Tetragonal Rb3CoF5 from first principles

The starting structure is that of CsK2PdF5 (P4/mbm), with Pd replaced by Co, K replaced by Rb, and Cs replaced by Rb.

VASP relaxed the atoms and the lattice in PBE+U, with PBE PAW potentials (F, Co, Rb_sv), a 520 eV cutoff, Gaussian smearing of 0.05 eV, U = 3.32 eV on Co d and 3×3×4 k-points along the computed cell's own vectors. r2SCAN was run once at that geometry, with no U, from the same starting spins. The spins are collinear and spin–orbit coupling is left out, so no moment has an orbital part. An atom's moment is the part within a sphere round it, so the atoms' moments needn't add up to the cell's. In a test, such moments on V to Ni lay typically 0.2 to 0.4 μB from measured ordered moments. In a test, a search of spin orders like the one below ended with antiparallel spins for three in four known antiferromagnets, and with parallel ones for seven in eight ferromagnets.

Computing times, on virtual CPUs of a shared Intel Xeon server
Method | k-points | Work | Runs | Total CPU time
PBE+U (VASP) | 3×3×4 | 1 cell of 18 atoms, relaxed | 5 | 71 min
r2SCAN (VASP) | 3×3×4 | 1 cell of 18 atoms, fixed geometry | 1 | 48 min
A total includes any relaxation, mostly from another method's geometry, and further runs for band edges, spin states, other properties or references, whose cells and meshes can differ.

The PBE+U formation energy is against the pure elements, each relaxed by the same method but with no U on Co. It includes the fitted corrections of Wang et al. (2021) that the Materials Project uses: −0.462 eV for each F and −1.638 eV for each Co. In a test on known compounds, such values lay typically 0.05 eV per atom from measured enthalpies, and over 0.18 in one case of ten. It doesn't show whether the crystal is stable against other compounds.

The crystal is tetragonal (P4/mbm). Its 18-atom cell in POSCAR format:
Rb3CoF5
1.0
7.5589 0 0
0 7.5589 0
0 0 6.5119
F Co Rb
10 2 6
Direct
0.3702 0.8702 0.7954
0.6298 0.1298 0.7954
0.1298 0.3702 0.7954
0.8702 0.6298 0.7954
0.3702 0.8702 0.2046
0.8702 0.6298 0.2046
0.1298 0.3702 0.2046
0.6298 0.1298 0.2046
0 0 0.5
0.5 0.5 0.5
0.5 0 0
0 0.5 0
0.823 0.323 0.5
0.323 0.177 0.5
0.177 0.677 0.5
0.677 0.823 0.5
0.5 0.5 0
0 0 0

Spin moments in μB, in the same order of atoms:
PBE+U: 0.06 0.06 0.06 0.06 0.06 0.06 0.06 0.06 0.00 0.00 2.73 2.73 0.00 0.00 0.00 0.00 0.00 0.00
r2SCAN: 0.07 0.07 0.07 0.07 0.07 0.07 0.07 0.07 0.00 0.00 2.70 2.70 0.00 0.00 0.00 0.00 0.00 0.00

Net spin moment of the 18-atom cell: PBE+U gives 6.00 μB, r2SCAN gives 6.00 μB
Formation energy: PBE+U gives −2.692 eV/atom
Volume: PBE+U gives 20.67 Å³ per atom

In PBE+U the state given has parallel spins, and a gap at the computed k-points. Its spins started with sizes of 4 μB on Co. The crystal was first relaxed from a start with parallel spins, and one other pattern of signs was then tried at that geometry. The first state is the one given. The other had antiparallel spins that cancel, and lay within 1 meV per atom of Co of it, above or below. So small a difference leaves the true order open. The relaxation kept the symmetry of the atoms and their starting spins. Any distortions of under 0.02 Å were then averaged out.